Magnetic moments of PbNi2V2O8 (R-3)

The starting structure is that of BaNi2V2O8 (R-3), with Ba replaced by Pb.

Method
VASP relaxed the atoms and the lattice in PBE+U, with PBE PAW potentials (O, V_pv, Ni_pv, Pb_d), a 520 eV cutoff, Gaussian smearing of 0.05 eV, U = 3.25 eV on V d, U = 6.2 eV on Ni d and 5×5×5 k-points along the computed cell's own vectors. r2SCAN was run once at that geometry, with no U, from the same starting spins. The spins are collinear and spin–orbit coupling is left out, so no moment has an orbital part. An atom's moment is the part within a sphere round it, so the atoms' moments needn't add up to the cell's. In a test, such moments on V to Ni lay typically 0.2 to 0.4 μB from measured ordered moments. In a test, a search of spin orders like the one below ended with antiparallel spins for three in four known antiferromagnets, and with parallel ones for seven in eight ferromagnets.

Computing times, on virtual CPUs of a shared Intel Xeon server
Method | k-points | Work | Runs | Total CPU time
PBE+U (VASP) | 5×5×5 | 1 cell of 13 atoms, relaxed | 14 | 5.2 h
r2SCAN (VASP) | 5×5×5 | 1 cell of 13 atoms, fixed geometry | 1 | 16 min
A total includes any relaxation, mostly from another method's geometry, and further runs for band edges, spin states, other properties or references, whose cells and meshes can differ.

A machine-learned potential finds that the relaxed structure, once disturbed, distorts and gains about 14 meV per atom or more. The PBE+U formation energy is against the pure elements, each relaxed by the same method but with no U on V or Ni. It includes the fitted corrections of Wang et al. (2021) that the Materials Project uses: −0.687 eV for each O, −1.700 eV for each V and −2.541 eV for each Ni. In a test on known compounds, such values lay typically 0.05 eV per atom from measured enthalpies, and over 0.18 in one case of ten. It doesn't show whether the crystal is stable against other compounds.

Structure
The crystal is trigonal (R-3). Its 13-atom cell in extended XYZ format, in Å:
13
Lattice="5.0602 0 0 -2.5301 -4.3823 0 0 2.9215 -7.3597" pbc="T T T"
O 2.53 1.461 -7.113
O 0 -2.922 -0.246
O -0.895 -1.495 -4.879
O 4.213 1.522 -4.879
O 1.742 -0.027 -4.879
O 3.425 0.034 -2.481
O -1.683 -2.983 -2.481
O 0.788 -1.434 -2.481
V 2.53 1.461 -5.415
V 0 -2.922 -1.945
Ni 0 0 -3.757
Ni 2.53 -1.461 -3.602
Pb 0 0 0

Spin moments in μB, in the same order of atoms:
PBE+U: 0.00 0.00 0.00 0.00 0.00 0.00 0.00 0.00 −0.01 0.01 1.77 −1.77 0.00
r2SCAN: 0.00 0.00 0.00 0.00 0.00 0.00 0.00 0.00 −0.01 0.01 1.63 −1.63 0.00

Results
Property | Method and value
Net spin moment of the 13-atom cell | PBE+U gives 0.00 μB, r2SCAN gives 0.00 μB
Formation energy | PBE+U gives −1.914 eV/atom
Volume | PBE+U gives 12.55 Å³ per atom

In PBE+U the state given has antiparallel spins that cancel, and a gap at the computed k-points. Its spins started with sizes of 3 μB on Ni. The crystal was first relaxed from a start with parallel spins, and two other patterns of signs were then tried at that geometry. The lower lay 15 meV per atom of Ni below the first state, so it was relaxed in its turn and is the one given. The first had parallel spins, with a net moment of 4.00 μB for this cell. An order that wasn't tried may lie lower. The relaxation kept the symmetry of the atoms and their starting spins. Any distortions of under 0.02 Å were then averaged out.